Relaxed structures: In3GaAl2Sb6

A uniaxial stress strained In3GaAl2Sb6 along [100]. Positive strain is tensile. Indices refer to the conventional cell of the ordered crystal (Cm). The atoms and the rest of the lattice relaxed, so that the only stress is the imposed one.

In3GaAl2Sb6 (Cm), -2.4% uniaxial strain along [100], relaxed in PBEsol (VASP):
{"group": "Cm", "cell": {"a": 14.505, "b": 4.501, "c": 12.705, "beta": 114.69}, "sites": [["Al", "2a", 0.1682, 0.5, 0.3321], ["Al", "2a", 0.3355, 0, 0.6669], ["Ga", "2a", 0.0013, 0, 0.9997], ["In", "2a", 0.1664, 0.5, 0.8329], ["In", "2a", 0.3334, 0, 0.1657], ["In", "2a", 0.4999, 0.5, 0.4994], ["Sb", "2a", 0.0047, 0.5, 0.3739], ["Sb", "2a", 0.1598, 0, 0.2091], ["Sb", "2a", 0.1714, 0, 0.7075], ["Sb", "2a", 0.3269, 0.5, 0.5438], ["Sb", "2a", 0.3384, 0.5, 0.0404], ["Sb", "2a", 0.4941, 0, 0.8786]]}

In3GaAl2Sb6 (Cm), -1.2% uniaxial strain along [100], relaxed in PBEsol (VASP):
{"group": "Cm", "cell": {"a": 14.684, "b": 4.493, "c": 12.676, "beta": 114.96}, "sites": [["Al", "2a", 0.1675, 0.5, 0.3321], ["Al", "2a", 0.3347, 0, 0.6669], ["Ga", "2a", 0.0008, 0, 0.9997], ["In", "2a", 0.1661, 0.5, 0.8335], ["In", "2a", 0.333, 0, 0.1662], ["In", "2a", 0.4995, 0.5, 0.4999], ["Sb", "2a", 0.0052, 0.5, 0.3739], ["Sb", "2a", 0.1603, 0, 0.2087], ["Sb", "2a", 0.1719, 0, 0.7074], ["Sb", "2a", 0.3274, 0.5, 0.5433], ["Sb", "2a", 0.339, 0.5, 0.0404], ["Sb", "2a", 0.4946, 0, 0.8781]]}

In3GaAl2Sb6 (Cm), +1.2% uniaxial strain along [100], relaxed in PBEsol (VASP):
{"group": "Cm", "cell": {"a": 15.04, "b": 4.478, "c": 12.626, "beta": 115.49}, "sites": [["Al", "2a", 0.1664, 0.5, 0.3329], ["Al", "2a", 0.3336, 0, 0.6675], ["Ga", "2a", 0, 0, 0], ["In", "2a", 0.0012, 0, 0.4994], ["In", "2a", 0.1679, 0.5, 0.8333], ["In", "2a", 0.3345, 0, 0.1656], ["Sb", "2a", 0.0046, 0.5, 0.1227], ["Sb", "2a", 0.1599, 0, 0.9599], ["Sb", "2a", 0.1716, 0, 0.4573], ["Sb", "2a", 0.3273, 0.5, 0.2929], ["Sb", "2a", 0.3389, 0.5, 0.7918], ["Sb", "2a", 0.4941, 0, 0.6266]]}

In3GaAl2Sb6 (Cm), +2.4% uniaxial strain along [100], relaxed in PBEsol (VASP):
{"group": "Cm", "cell": {"a": 15.219, "b": 4.473, "c": 12.599, "beta": 115.72}, "sites": [["Al", "2a", 0.1668, 0.5, 0.3327], ["Al", "2a", 0.334, 0, 0.6672], ["Ga", "2a", 0.0003, 0, 0.9999], ["In", "2a", 0.0016, 0, 0.4992], ["In", "2a", 0.1684, 0.5, 0.8331], ["In", "2a", 0.3348, 0, 0.1653], ["Sb", "2a", 0.0042, 0.5, 0.123], ["Sb", "2a", 0.1595, 0, 0.9601], ["Sb", "2a", 0.1712, 0, 0.4575], ["Sb", "2a", 0.327, 0.5, 0.2932], ["Sb", "2a", 0.3385, 0.5, 0.7919], ["Sb", "2a", 0.4938, 0, 0.6269]]}

In3GaAl2Sb6 (Cm), +2.4% uniaxial strain along [100], other dimensions held, relaxed in PBEsol (VASP):
{"group": "Cm", "cell": {"a": 15.219, "b": 4.484, "c": 12.707, "beta": 115.77}, "sites": [["Al", "2a", 0.1668, 0.5, 0.3328], ["Al", "2a", 0.3339, 0, 0.6673], ["Ga", "2a", 0.0003, 0, 0.9999], ["In", "2a", 0.0014, 0, 0.4992], ["In", "2a", 0.1681, 0.5, 0.8331], ["In", "2a", 0.3346, 0, 0.1654], ["Sb", "2a", 0.0043, 0.5, 0.123], ["Sb", "2a", 0.1597, 0, 0.9601], ["Sb", "2a", 0.1713, 0, 0.4575], ["Sb", "2a", 0.3272, 0.5, 0.2931], ["Sb", "2a", 0.3385, 0.5, 0.7919], ["Sb", "2a", 0.4939, 0, 0.6268]]}
